Relaxed structures: PdPt

One point defect at a time was put into PdPt: Pd vacancy; Pt-on-Pd antisite; Pt vacancy. The perfect cell has 32 atoms. Its lattice was held, and the atoms relaxed.

A neutral Pd vacancy in PdPt (P4/mmm), 32-atom cell, relaxed in PBE (VASP):
{"group": "I4/mmm", "cell": {"a": 11.174, "c": 7.889}, "sites": [["Pd", "2b", 0, 0, 0.5], ["Pd", "4c", 0, 0.5, 0], ["Pd", "8h", 0.2489, 0.2489, 0], ["Pd", "8i", 0, 0.2429, 0], ["Pd", "8j", 0, 0.2489, 0.5], ["Pt", "16k", 0.1259, 0.3741, 0.25], ["Pt", "16m", 0.1223, 0.1223, 0.2473]]}

A neutral Pt-on-Pd antisite in PdPt (P4/mmm), 32-atom cell, relaxed in PBE (VASP):
{"group": "I4/mmm", "cell": {"a": 11.174, "c": 7.889}, "sites": [["Pd", "2b", 0, 0, 0.5], ["Pd", "4c", 0, 0.5, 0], ["Pd", "8h", 0.249, 0.249, 0.5], ["Pd", "8i", 0, 0.2507, 0], ["Pd", "8j", 0, 0.25, 0.5], ["Pt", "2a", 0, 0, 0], ["Pt", "16k", 0.1249, 0.3751, 0.25], ["Pt", "16m", 0.125, 0.125, 0.2491]]}

A neutral Pt vacancy in PdPt (P4/mmm), 32-atom cell, relaxed in PBE (VASP):
{"group": "I4/mmm", "cell": {"a": 11.174, "c": 7.889}, "sites": [["Pd", "16k", 0.1258, 0.3742, 0.25], ["Pd", "16m", 0.1227, 0.1227, 0.2429], ["Pt", "2b", 0, 0, 0.5], ["Pt", "4c", 0, 0.5, 0], ["Pt", "8h", 0.2495, 0.2495, 0], ["Pt", "8i", 0, 0.25, 0], ["Pt", "8j", 0, 0.247, 0.5]]}
